ScNiCuAl (F-43m)

ScNiCuAl was modelled from ZrNiCuAl (F-43m) by replacing Zr by Sc.

Method
r2SCAN: meta-GGA DFT (our DFT code), gave the structure
HSE06: hybrid DFT (our DFT code), relaxed for itself
PBEsol: plane-wave DFT (our DFT code), relaxed for itself
RPA@r2SCAN: random-phase approximation (VASP), at the r2SCAN geometry

Computing times, on virtual CPUs of a shared AMD EPYC server
Method | k-points | One run
r2SCAN (our DFT code) | 11×11×11 | 23 s on 1 CPU
PBEsol (our DFT code) | 11×11×11 | 21 s on 1 CPU
mBEEF (VASP) | 11×11×11 | not given
SCAN (VASP) | 11×11×11 | not given
HSE06 (our DFT code) | 9×9×9 | 32 s on 4 CPUs
RPA@r2SCAN (VASP) | n/a | not given
One run is the wall time to compute the 4-atom cell from scratch, at fixed geometry with those k-points, plus any analysis of its bands, orbitals and charges, which differs between methods. The RPA's time for a cell covers about twenty starts of its program, on the primitive cell and several k-meshes, which count as one run.

The properties listed below are for a state with no moment on Ni. The RPA's numerical error is about 5 meV per atom in a crystal with a clear gap and 15 in one without, or at times three times that, so it doesn't resolve smaller differences. Its formation energies count from magnetic elements whose own energies can be 0.1 to 0.2 eV per atom off. HSE06 tends to make a metal's bands too wide and its moments too large, so a GGA is often nearer to measurement. The density of states is a broadened average over interpolated bands, and can be 20% or more from the value at the Fermi level itself.

Structure
The crystal is cubic, F-43m (No. 216), with a = 6.086 Å. Its sites are Al 4b (0, 0, 1/2); Ni 4c (1/4, 1/4, 1/4); Cu 4d (1/4, 1/4, 3/4); Sc 4a (0, 0, 0).

Stability
At 0 K, r2SCAN finds no imaginary vibration at the zone centre.

Properties
Property | r2SCAN | HSE06 | PBEsol | RPA@r2SCAN
Formation energy (eV/atom) | −0.519 | −0.525 | −0.516 | −0.500
Volume per atom (Å³) | 14.09 | 14.31 | 13.89 | n/a
Bulk modulus (GPa) | n/a | 122 | 131 | n/a
Density of states at E_F (states/eV per atom) | 0.55 | 0.45 | 0.59 | n/a
Shear modulus (GPa) | n/a | 45 | 54 | n/a
Debye temperature from elasticity (K) | n/a | 388 | 423 | n/a
Highest phonon at Γ (cm⁻¹) | 303 | 293 | 300 | n/a

It has no band gap in r2SCAN, and the states at the Fermi level are mainly Sc d, Ni d and Al p. It has none in HSE06 either.